Relaxed structures: HfZrO4

Films of HfZrO4 were cut with (001) or (100) faces. Each has the bulk's composition, and bare surfaces. Indices refer to the conventional cell of the ordered crystal (P21). The in-plane lattice was held at the bulk's, and all atoms relaxed.

The (001) surface of HfZrO4 (P21), 10.5 Å film, relaxed in PBEsol (GPAW):
24
Lattice="5.0321 0 0 0 5.0526 0 0 0 23.1265" pbc="T T F"
O 4.459 0.621 6.783
Zr 3.619 3.936 6.795
O 2.309 2.623 7.597
O 2.37 0 7.841
O 4.749 3.152 8.148
Hf 3.68 1.334 8.687
Hf 1.411 3.797 9.161
O 0.34 0.592 9.582
O 2.771 2.538 10.171
O 2.71 0.018 10.369
O 0.358 3.101 10.856
Zr 1.335 1.265 11.371
Zr 3.698 3.792 11.756
O 4.675 0.575 12.27
O 2.323 2.545 12.757
O 2.262 0.012 12.955
O 4.693 3.119 13.544
Hf 3.622 1.27 13.966
Hf 1.353 3.861 14.439
O 0.284 0.626 14.979
O 2.663 2.526 15.285
O 2.724 0.097 15.529
Zr 1.414 1.41 16.332
O 0.574 3.148 16.343
